Relaxed structures: Al2AsSb

In Al2AsSb, one Al atom in 20 was replaced by Ga or Pb. All runs used one cell of 40 atoms, in which the atoms and the lattice relaxed.

Ga substituting for Al in Al2AsSb (I-42d), 1 in 20, relaxed in r2SCAN:
40
Lattice="2.9641 -8.8927 5.9066 8.8929 2.9643 5.9063 -8.8935 -2.9642 5.9073" pbc="T T T"
Sb 0 -2.964 2.955
As 2.964 0.003 2.957
Al 1.48 -4.602 4.431
Al -1.482 -1.325 4.43
Al 4.443 -1.328 4.431
As -0.001 -5.931 5.909
Sb -8.893 -2.966 5.907
Sb -2.964 -2.964 5.908
Sb 2.963 -2.967 5.908
As 5.929 -0.002 5.905
Al 1.328 -7.415 7.384
Al -7.258 -4.443 7.388
Al -1.328 -4.447 7.384
Al 4.605 -4.447 7.383
Al 1.327 -1.48 7.38
Al 7.257 -1.482 7.383
Al 4.6 1.478 7.381
As -0.003 -8.894 8.859
Sb -2.966 -5.929 8.859
Sb 2.966 -5.929 8.859
As 0.001 -2.965 8.858
As 5.93 -2.964 8.86
Sb 2.963 -0.001 8.86
Al -4.447 -10.221 10.337
Al -1.483 -7.565 10.336
Ga 4.446 -7.547 10.337
Al 1.483 -4.292 10.339
Al 7.411 -4.294 10.334
Al -1.482 -1.639 10.336
Al 4.447 -1.637 10.338
As -2.964 -8.893 11.813
As 2.964 -8.89 11.81
Sb -0.001 -5.928 11.813
Sb 5.926 -5.929 11.814
As 2.963 -2.962 11.815
Al -1.639 -10.375 13.293
Al 1.638 -7.41 13.288
Al 4.287 -4.447 13.29
Sb 0.001 -8.894 14.765
As 2.962 -5.929 14.768

Ga substituting for Al in Al2AsSb (I-42d), 1 in 20, relaxed in PBEsol:
40
Lattice="2.9581 -8.8744 5.8926 8.8746 2.9582 5.8924 -8.8749 -2.9581 5.8929" pbc="T T T"
Sb -0.001 -2.958 2.948
As 2.955 0.005 2.953
Al 1.477 -4.593 4.421
Al -1.479 -1.322 4.419
Al 4.434 -1.325 4.42
As -0.001 -5.919 5.895
Sb -2.958 -2.958 5.895
Sb 2.957 -2.961 5.894
As 5.917 -0.002 5.891
Al 1.326 -7.399 7.367
Al -7.242 -4.434 7.371
Al -1.325 -4.438 7.366
Al 4.596 -4.438 7.366
Al 1.324 -1.476 7.361
Al 7.242 -1.479 7.366
Al 4.59 1.475 7.364
As -0.003 -8.876 8.837
Sb -2.96 -5.917 8.837
Sb 2.962 -5.918 8.839
As 0.002 -2.959 8.836
As 5.918 -2.958 8.839
Sb 2.958 -0.001 8.839
Al -4.438 -10.2 10.312
Al -1.479 -7.55 10.311
Ga 4.437 -7.531 10.312
Al 1.481 -4.283 10.314
Al 7.396 -4.286 10.31
Al -1.478 -1.636 10.311
Al 4.438 -1.634 10.313
As -2.957 -8.875 11.785
As 2.96 -8.869 11.779
Sb 0 -5.916 11.785
Sb 5.913 -5.918 11.785
As 2.957 -2.955 11.788
Sb 0 -0.002 11.785
Al -1.636 -10.355 13.262
Al 1.635 -7.395 13.256
Al 4.279 -4.438 13.258
Sb 0.002 -8.876 14.73
As 2.956 -5.917 14.733

Pb substituting for Al in Al2AsSb (I-42d), 1 in 20, relaxed in r2SCAN:
40
Lattice="2.9627 -8.9419 5.9424 8.9283 2.9781 5.9184 -8.971 -2.9806 5.9841" pbc="T T T"
As 3.186 -0.142 2.758
Sb 0.027 -2.964 2.96
Al 4.52 -1.342 4.439
Al 1.492 -4.603 4.469
Al -1.507 -1.385 4.465
As -0.014 -5.935 5.937
Sb -2.99 -3.024 5.912
Sb 2.96 -2.919 5.923
As 5.95 0.021 5.946
As -0.226 -0.144 6.161
Al 1.293 -7.462 7.399
Al -7.299 -4.513 7.402
Al -1.368 -4.48 7.446
Al 4.621 -4.422 7.367
Al 7.288 -1.475 7.415
Al 1.287 -1.535 7.499
Al 4.628 1.488 7.458
Sb 2.845 -5.81 8.765
As 0.01 -8.945 8.944
As 5.928 -2.96 8.886
Sb 2.94 0.007 8.915
Sb -2.987 -5.977 8.956
As -0.073 -2.996 8.969
Al -4.511 -10.276 10.434
Pb 4.435 -7.655 10.394
Al -1.506 -7.628 10.418
Al 1.409 -4.336 10.421
Al 7.404 -4.266 10.393
Al 4.414 -1.666 10.381
Al -1.545 -1.628 10.435
Sb -5.996 -11.916 11.926
As -3.019 -8.935 11.9
Sb -0.052 -5.978 11.925
As 2.938 -3.028 11.853
Sb 6.022 -5.814 12.026
Al -1.627 -10.426 13.319
Al 4.242 -4.448 13.421
Al 1.527 -7.454 13.476
Sb -0.115 -8.94 14.93
As 2.92 -5.957 14.889

Pb substituting for Al in Al2AsSb (I-42d), 1 in 20, relaxed in PBEsol:
40
Lattice="2.9571 -8.9242 5.9261 8.9114 2.9738 5.9045 -8.9518 -2.9751 5.966" pbc="T T T"
As 3.165 -0.13 2.767
Sb 0.029 -2.965 2.952
Al -1.501 -1.386 4.449
Al 4.512 -1.336 4.433
Al 1.492 -4.598 4.459
As -0.013 -5.925 5.922
Sb -2.987 -3.019 5.903
Sb 2.959 -2.917 5.908
As 5.941 0.024 5.932
Sb -8.938 -2.97 5.966
As -0.21 -0.14 6.129
Al 4.617 -4.414 7.346
Al 1.287 -7.454 7.376
Al -7.287 -4.505 7.384
Al -1.362 -4.473 7.425
Al 7.274 -1.473 7.396
Al 4.622 1.483 7.441
Al 1.293 -1.534 7.476
Sb 2.835 -5.798 8.736
As 0.01 -8.931 8.919
Sb -2.981 -5.964 8.929
As -0.071 -2.988 8.94
As 5.915 -2.951 8.862
Sb 2.936 0.008 8.891
Al -4.5 -10.257 10.404
Al -1.504 -7.616 10.386
Pb 4.427 -7.621 10.369
Al 1.403 -4.328 10.394
Al 7.392 -4.253 10.361
Al 4.405 -1.662 10.355
Al -1.538 -1.623 10.405
As 2.932 -3.02 11.822
As -3.012 -8.919 11.867
Sb -0.053 -5.969 11.891
Sb 6.014 -5.796 12.001
Al -1.624 -10.403 13.285
Al 1.528 -7.439 13.435
Al 4.23 -4.434 13.389
As 2.917 -5.947 14.848
Sb -0.109 -8.92 14.888
